Relaxed structures: TiMnO4

One point defect at a time was put into TiMnO4: Ti vacancy; Mn-on-Ti antisite; Mn vacancy. The perfect cell has 24 atoms. Its lattice was held, and the atoms relaxed.

TiMnO4 (P2/c), spin-polarized, not the ground state, relaxed in r2SCAN:
{"group": "P2/c", "cell": {"a": 4.411, "b": 5.393, "c": 4.868, "beta": 91.43}, "sites": [["Mn", "2e", 0, 0.1436, 0.75], ["O", "4g", 0.2251, 0.1136, 0.4262], ["O", "4g", 0.265, 0.3785, 0.9136], ["Ti", "2f", 0.5, 0.3426, 0.25]]}

A neutral Ti vacancy in TiMnO4 (P2/c), 24-atom cell, spin-polarized, not the ground state, relaxed in r2SCAN:
23
Lattice="-4.3044 0 -4.8538 4.518 0 -4.8801 4.4112 -5.3932 -0.0132" pbc="T T T"
Ti 2.277 -3.47 -8.722
Mn 0.187 -0.687 -8.517
O 1.36 -1.981 -7.771
O 5.554 -4.734 -7.637
O -0.844 -0.577 -7.007
O 3.358 -3.362 -6.834
Mn 4.404 -4.625 -6.106
Ti 2.339 -1.808 -6.09
O 5.548 -3.479 -5.294
O 1.321 -3.362 -5.346
O 1.03 -0.677 -5.255
O -3.301 -0.577 -5.147
O 7.947 -4.734 -4.57
O 3.439 -4.804 -4.501
O 3.318 -1.981 -4.41
O -1.018 -2.025 -4.309
Mn 0.08 -0.906 -3.65
Ti 2.401 -3.47 -3.459
O 1.179 -2.025 -2.991
O 5.544 -4.804 -2.826
O 3.435 -3.479 -2.033
O -0.87 -0.677 -2.045
Mn 4.579 -4.625 -1.221

A neutral Ti vacancy in TiMnO4 (P2/c), 24-atom cell, spin-polarized, not the ground state, relaxed in PBEsol:
23
Lattice="-4.2853 0 -4.8377 4.4995 0 -4.8653 4.3924 -5.3813 -0.0138" pbc="T T T"
Ti 2.268 -3.486 -8.679
Mn 0.187 -0.718 -8.49
O 1.343 -1.983 -7.745
O 5.539 -4.714 -7.623
O -0.785 -0.546 -7
O 3.348 -3.367 -6.81
Mn 4.375 -4.602 -6.108
Ti 2.33 -1.788 -6.071
O 5.541 -3.501 -5.296
O 1.312 -3.367 -5.333
O 1.039 -0.683 -5.219
O -3.339 -0.546 -5.115
O 3.451 -4.769 -4.501
O 7.906 -4.714 -4.548
O 3.317 -1.983 -4.397
O -1.023 -2.001 -4.269
Mn 0.08 -0.921 -3.639
Ti 2.392 -3.486 -3.463
O 1.183 -2.001 -3.008
O 5.495 -4.769 -2.804
O -0.878 -0.683 -2.058
O 3.404 -3.501 -2.009
Mn 4.57 -4.602 -1.197

A neutral Ti vacancy in TiMnO4 (P2/c), 24-atom cell, spin-polarized, not the ground state, relaxed in r2SCAN+rVV10:
23
Lattice="-4.2895 0 -4.8433 4.5043 0 -4.8713 4.3969 -5.3828 -0.014" pbc="T T T"
Ti 2.273 -3.465 -8.709
Mn 0.188 -0.691 -8.5
O 1.354 -1.981 -7.756
O 5.54 -4.729 -7.621
O -0.848 -0.58 -6.993
O 3.349 -3.353 -6.83
Mn 4.388 -4.617 -6.098
Ti 2.333 -1.805 -6.079
O 5.525 -3.463 -5.292
O 1.317 -3.353 -5.327
O 1.033 -0.67 -5.241
O -3.28 -0.58 -5.136
O 7.919 -4.729 -4.565
O 3.423 -4.795 -4.493
O 3.311 -1.981 -4.402
O -1.011 -2.023 -4.31
Mn 0.081 -0.9 -3.643
Ti 2.393 -3.465 -3.448
O 1.172 -2.023 -2.976
O 5.532 -4.795 -2.821
O 3.43 -3.463 -2.022
O -0.872 -0.67 -2.045
Mn 4.567 -4.617 -1.216

A neutral Mn-on-Ti antisite in TiMnO4 (P2/c), 24-atom cell, spin-polarized, not the ground state, relaxed in r2SCAN:
24
Lattice="-4.3044 0 -4.8538 4.518 0 -4.8801 4.4112 -5.3932 -0.0132" pbc="T T T"
Ti 2.414 -3.538 -8.548
Mn 0.187 -0.81 -8.517
O 5.558 -4.796 -7.672
O 1.337 -2.048 -7.718
O 3.388 -3.345 -6.906
O -0.885 -0.621 -6.928
Mn 4.516 -4.634 -6.11
Ti 2.339 -1.847 -6.09
O 1.29 -3.345 -5.275
O 5.707 -3.313 -5.33
O -3.259 -0.621 -5.226
O 1.105 -0.599 -5.23
O 3.523 -4.762 -4.508
O 7.943 -4.796 -4.535
O -1.084 -2.041 -4.468
O 3.342 -2.048 -4.463
Mn 0.08 -0.753 -3.65
Ti 2.264 -3.538 -3.633
O 5.46 -4.762 -2.818
O 1.244 -2.041 -2.832
O -0.945 -0.599 -2.071
O 3.276 -3.313 -1.997
Mn 4.466 -4.634 -1.216
Mn 2.232 -1.918 -1.223

A neutral Mn-on-Ti antisite in TiMnO4 (P2/c), 24-atom cell, spin-polarized, not the ground state, relaxed in PBEsol:
24
Lattice="-4.2853 0 -4.8377 4.4995 0 -4.8653 4.3924 -5.3813 -0.0138" pbc="T T T"
Ti 2.405 -3.53 -8.528
Mn 0.187 -0.811 -8.49
O 1.328 -2.038 -7.698
O 5.533 -4.782 -7.645
O 3.377 -3.341 -6.882
O -0.891 -0.622 -6.908
Mn 4.495 -4.625 -6.092
Ti 2.33 -1.848 -6.071
O 1.283 -3.341 -5.261
O 5.679 -3.312 -5.32
O -3.234 -0.622 -5.207
O 1.098 -0.604 -5.213
O 7.912 -4.782 -4.525
O 3.508 -4.744 -4.497
O -1.076 -2.029 -4.453
O 3.332 -2.038 -4.444
Ti 2.255 -3.53 -3.615
Mn 0.08 -0.747 -3.639
O 5.438 -4.744 -2.808
O 1.237 -2.029 -2.824
O -0.937 -0.604 -2.065
O 3.267 -3.312 -1.985
Mn 4.45 -4.625 -1.213
Mn 2.223 -1.914 -1.22

A neutral Mn-on-Ti antisite in TiMnO4 (P2/c), 24-atom cell, spin-polarized, not the ground state, relaxed in r2SCAN+rVV10:
24
Lattice="-4.2895 0 -4.8433 4.5043 0 -4.8713 4.3969 -5.3828 -0.014" pbc="T T T"
Ti 2.406 -3.535 -8.531
Mn 0.188 -0.81 -8.5
O 5.545 -4.788 -7.656
O 1.33 -2.047 -7.703
O 3.383 -3.336 -6.892
O -0.885 -0.618 -6.915
Mn 4.503 -4.622 -6.099
Ti 2.333 -1.839 -6.079
O 1.283 -3.336 -5.265
O 5.685 -3.305 -5.321
O -3.243 -0.618 -5.214
O 1.106 -0.597 -5.218
O 3.509 -4.753 -4.502
O 7.915 -4.788 -4.529
O -1.075 -2.038 -4.459
O 3.336 -2.047 -4.454
Ti 2.259 -3.535 -3.627
Mn 0.081 -0.755 -3.643
O 5.446 -4.753 -2.812
O 1.236 -2.038 -2.826
O -0.945 -0.597 -2.068
O 3.27 -3.305 -1.993
Mn 4.452 -4.622 -1.215
Mn 2.225 -1.911 -1.221

A neutral Mn vacancy in TiMnO4 (P2/c), 24-atom cell, spin-polarized, not the ground state, relaxed in r2SCAN:
23
Lattice="-4.3044 0 -4.8538 4.518 0 -4.8801 4.4112 -5.3932 -0.0132" pbc="T T T"
Ti 2.392 -3.625 -8.524
Mn 0.218 -0.697 -8.312
O 5.658 -4.843 -7.836
O 1.302 -1.967 -7.737
O -0.872 -0.729 -7.11
O 3.344 -3.285 -6.967
Ti 2.558 -1.938 -6.148
O 1.274 -3.344 -5.316
O 5.745 -3.285 -5.227
O -3.342 -0.597 -5.212
O 1.139 -0.729 -5.057
O 7.933 -4.769 -4.538
O 3.431 -4.843 -4.357
O -1.035 -1.967 -4.43
O 3.384 -2.034 -4.448
Mn 0.049 -0.697 -3.856
Ti 2.286 -3.465 -3.657
O 1.187 -2.034 -2.866
O 5.461 -4.769 -2.802
O -0.909 -0.597 -2.075
O 3.297 -3.344 -1.997
Mn 4.438 -4.606 -1.23
Ti 2.013 -1.938 -1.165

A neutral Mn vacancy in TiMnO4 (P2/c), 24-atom cell, spin-polarized, not the ground state, relaxed in PBEsol:
23
Lattice="-4.2853 0 -4.8377 4.4995 0 -4.8653 4.3924 -5.3813 -0.0138" pbc="T T T"
Ti 2.384 -3.608 -8.497
Mn 0.222 -0.692 -8.285
O 5.629 -4.824 -7.822
O 1.3 -1.964 -7.72
O -0.86 -0.738 -7.078
O 3.335 -3.28 -6.941
Ti 2.538 -1.932 -6.131
O 1.267 -3.357 -5.301
O 5.717 -3.28 -5.215
O -3.325 -0.595 -5.192
O 1.128 -0.738 -5.051
O 7.899 -4.761 -4.532
O -1.032 -1.964 -4.409
O 3.373 -2.018 -4.434
O 3.423 -4.824 -4.334
Mn 0.045 -0.692 -3.844
Ti 2.277 -3.436 -3.646
O 1.18 -2.018 -2.857
O 5.438 -4.761 -2.786
O -0.907 -0.595 -2.072
O 3.286 -3.357 -1.99
Mn 4.419 -4.6 -1.227
Ti 2.015 -1.932 -1.16

A neutral Mn vacancy in TiMnO4 (P2/c), 24-atom cell, spin-polarized, not the ground state, relaxed in r2SCAN+rVV10:
23
Lattice="-4.2895 0 -4.8433 4.5043 0 -4.8713 4.3969 -5.3828 -0.014" pbc="T T T"
Ti 2.386 -3.609 -8.507
Mn 0.204 -0.704 -8.298
O 5.638 -4.832 -7.812
O 1.295 -1.968 -7.72
O -0.874 -0.722 -7.081
O 3.344 -3.28 -6.95
Ti 2.551 -1.931 -6.132
O 1.269 -3.332 -5.307
O 5.719 -3.28 -5.222
O -3.327 -0.591 -5.2
O 1.143 -0.722 -5.062
O 7.905 -4.761 -4.531
O 3.425 -4.832 -4.359
O -1.027 -1.968 -4.423
O 3.379 -2.021 -4.431
Mn 0.064 -0.704 -3.845
Ti 2.279 -3.497 -3.65
O 1.179 -2.021 -2.869
O 5.447 -4.761 -2.797
O -0.909 -0.591 -2.072
O 3.289 -3.332 -1.993
Mn 4.424 -4.595 -1.228
Ti 2.007 -1.931 -1.168
